Computed properties of MgRhCuIn (Pmmm)

This crystal was derived from MgRhCuZn (Pmmm) by replacing Zn by In.

Structure relaxed by r2SCAN in our DFT code. Relaxed separately: the hybrid HSE06 (our DFT code).

Computing times, on virtual CPUs of a shared AMD EPYC server
Method | k-points | One run
r2SCAN (our DFT code) | 11×10×10 | 62 s on 1 CPU
r2SCAN (VASP) | 11×10×10 | not given
r2SCAN+SOC (our DFT code) | 11×10×10 | 1.8 min on 2 CPUs
mBEEF (VASP) | 11×10×10 | not given
HISS (our DFT code) | 9×8×8 | 39 s on 4 CPUs
HSE06 (our DFT code) | 9×8×8 | 45 s on 4 CPUs
One run is the wall time to compute the 4-atom cell from scratch, at fixed geometry with those k-points, plus any analysis of its bands, orbitals and charges, which differs between methods.

The plasma energy is the unscreened one, from the bands' slopes on the Fermi surface, which was sampled on a fine grid of its own, and not on the k-mesh. It is not the plasmon's energy, which is shifted by transitions between bands. Among metals that have been measured, Drude fits to optical data mostly come within 10% of such values for simple and noble metals. They are up to about 40% lower for transition metals and their compounds, and lower still for strongly correlated ones. The mean over directions is a root mean square. The product ρλ of resistivity and mean free path follows from the Fermi surface alone, which was sampled on a fine grid of its own, and not on the k-mesh. It assumes one mean free path λ for all electrons, and gives neither ρ nor λ by itself. The smaller it is, the less resistivity a thin film's or wire's surfaces add. As a guide to real films it is rough: among metals that have been measured, fits to resistivity against thickness match it for some, and are larger for most, at times tenfold. The mean over directions is a harmonic one. HSE06 tends to make a metal's bands too wide and its moments too large, so a GGA is often nearer to measurement.

data_MgRhCuIn
_symmetry_space_group_name_H-M 'Pmmm'
_symmetry_Int_Tables_number 47
_cell_length_a 3.302
_cell_length_b 4.329
_cell_length_c 4.381
_cell_angle_alpha 90
_cell_angle_beta 90
_cell_angle_gamma 90
loop_
_atom_site_label
_atom_site_fract_x
_atom_site_fract_y
_atom_site_fract_z
Mg1 0 0 0
Cu1 0.5 0 0.5
In1 0 0.5 0.5
Rh1 0.5 0.5 0

At 0 K, PBEsol in our DFT code finds an imaginary vibration in a supercell of 576 atoms, which may only come from too few k-points, though HSE06 finds no imaginary vibration at the zone centre.

Property | r2SCAN | HSE06
Formation energy (eV/atom) | −0.328 | −0.427
Volume per atom (Å³) | 15.66 | 15.80
Drude plasma energy (mean over directions), in eV | 6.06 | n/a
Resistivity times mean free path, ρλ (mean over directions), in 10⁻¹⁶ Ω m² | 10.3 | n/a

It has no band gap in r2SCAN. It has none in HISS or HSE06 either. Local-orbital rev-vdW-DF2 in the program CP2K has no result, as it failed a test of convergence.